Relaxed structures: Ti2Pt

The outermost plane of Pt on both faces of a (100) film of Ti2Pt was replaced by Cu, Rh or Ag. The film has 15 atoms in its cell. They relaxed, at the in-plane lattice that an earlier step gave it.

A (100) film of Ti2Pt, about 8 Å thick, relaxed in PBEsol:
15
Lattice="9.4866 0 0 0 3.1321 0 0 0 19.2642" pbc="T T F"
Ti 1.685 1.566 6.55
Ti 7.801 1.566 6.55
Pt 4.743 1.566 6.651
Pt 0 0 7.797
Ti 3.206 0 8.068
Ti 6.281 0 8.068
Ti 1.457 1.566 9.632
Pt 4.743 1.566 9.632
Ti 8.029 1.566 9.632
Ti 3.206 0 11.196
Ti 6.281 0 11.196
Pt 0 0 11.468
Pt 4.743 1.566 12.613
Ti 1.685 1.566 12.715
Ti 7.801 1.566 12.715

A (100) film of Ti2Pt, about 8 Å thick, relaxed in r2SCAN:
15
Lattice="9.4866 0 0 0 3.1321 0 0 0 19.2642" pbc="T T F"
Ti 1.682 1.566 6.503
Ti 7.804 1.566 6.503
Pt 4.743 1.566 6.609
Pt 0 0 7.691
Ti 3.213 0 8.048
Ti 6.274 0 8.048
Ti 1.443 1.566 9.632
Pt 4.743 1.566 9.632
Ti 8.044 1.566 9.632
Ti 3.213 0 11.216
Ti 6.274 0 11.216
Pt 0 0 11.574
Pt 4.743 1.566 12.655
Ti 1.682 1.566 12.761
Ti 7.804 1.566 12.761

A (100) film of Ti2Pt, about 8 Å thick, with Cu for the outermost Pt, relaxed in PBEsol:
15
Lattice="9.4866 0 0 0 3.1321 0 0 0 19.1666" pbc="T T F"
Ti 1.679 1.566 6.524
Ti 7.808 1.566 6.524
Cu 4.743 1.566 6.625
Pt 0 0 7.781
Ti 3.183 0 8.037
Ti 6.304 0 8.037
Ti 1.466 1.566 9.583
Pt 4.743 1.566 9.583
Ti 8.021 1.566 9.583
Ti 3.183 0 11.13
Ti 6.304 0 11.13
Pt 0 0 11.385
Cu 4.743 1.566 12.542
Ti 1.679 1.566 12.643
Ti 7.808 1.566 12.643

A (100) film of Ti2Pt, about 8 Å thick, with Cu for the outermost Pt, relaxed in r2SCAN:
15
Lattice="9.4866 0 0 0 3.1321 0 0 0 19.1666" pbc="T T F"
Ti 1.686 1.566 6.474
Ti 7.8 1.566 6.474
Cu 4.743 1.566 6.573
Pt 0 0 7.668
Ti 3.19 0 8.018
Ti 6.297 0 8.018
Ti 1.444 1.566 9.583
Pt 4.743 1.566 9.583
Ti 8.043 1.566 9.583
Ti 3.19 0 11.149
Ti 6.297 0 11.149
Pt 0 0 11.499
Cu 4.743 1.566 12.594
Ti 1.686 1.566 12.693
Ti 7.8 1.566 12.693

A (100) film of Ti2Pt, about 8 Å thick, with Rh for the outermost Pt, relaxed in PBEsol:
15
Lattice="9.4866 0 0 0 3.1321 0 0 0 19.1666" pbc="T T F"
Ti 1.668 1.566 6.498
Ti 7.818 1.566 6.498
Rh 4.743 1.566 6.808
Pt 0 0 7.702
Ti 3.176 0 8.056
Ti 6.311 0 8.056
Ti 1.414 1.566 9.583
Pt 4.743 1.566 9.583
Ti 8.073 1.566 9.583
Ti 3.176 0 11.111
Ti 6.311 0 11.111
Pt 0 0 11.464
Rh 4.743 1.566 12.359
Ti 1.668 1.566 12.668
Ti 7.818 1.566 12.668

A (100) film of Ti2Pt, about 8 Å thick, with Rh for the outermost Pt, relaxed in r2SCAN:
15
Lattice="9.4866 0 0 0 3.1321 0 0 0 19.1666" pbc="T T F"
Ti 1.662 1.566 6.455
Ti 7.825 1.566 6.455
Rh 4.743 1.566 6.773
Pt 0 0 7.622
Ti 3.18 0 8.039
Ti 6.306 0 8.039
Ti 1.408 1.566 9.583
Pt 4.743 1.566 9.583
Ti 8.079 1.566 9.583
Ti 3.18 0 11.128
Ti 6.306 0 11.128
Pt 0 0 11.545
Rh 4.743 1.566 12.394
Ti 1.662 1.566 12.712
Ti 7.825 1.566 12.712

A (100) film of Ti2Pt, about 8 Å thick, with Ag for the outermost Pt, relaxed in PBEsol:
15
Lattice="9.4866 0 0 0 3.1321 0 0 0 19.1666" pbc="T T F"
Ag 4.743 1.566 6.289
Ti 1.568 1.566 6.542
Ti 7.919 1.566 6.542
Pt 0 0 8.01
Ti 3.18 0 7.996
Ti 6.307 0 7.996
Ti 1.576 1.566 9.583
Pt 4.743 1.566 9.583
Ti 7.911 1.566 9.583
Pt 0 0 11.157
Ti 3.18 0 11.17
Ti 6.307 0 11.17
Ti 1.568 1.566 12.624
Ti 7.919 1.566 12.624
Ag 4.743 1.566 12.877

A (100) film of Ti2Pt, about 8 Å thick, with Ag for the outermost Pt, relaxed in r2SCAN:
15
Lattice="9.4866 0 0 0 3.1321 0 0 0 19.1666" pbc="T T F"
Ag 4.743 1.566 6.196
Ti 1.558 1.566 6.507
Ti 7.928 1.566 6.507
Pt 0 0 7.995
Ti 3.197 0 7.96
Ti 6.289 0 7.96
Ti 1.592 1.566 9.583
Pt 4.743 1.566 9.583
Ti 7.895 1.566 9.583
Pt 0 0 11.172
Ti 3.197 0 11.206
Ti 6.289 0 11.206
Ti 1.558 1.566 12.659
Ti 7.928 1.566 12.659
Ag 4.743 1.566 12.97
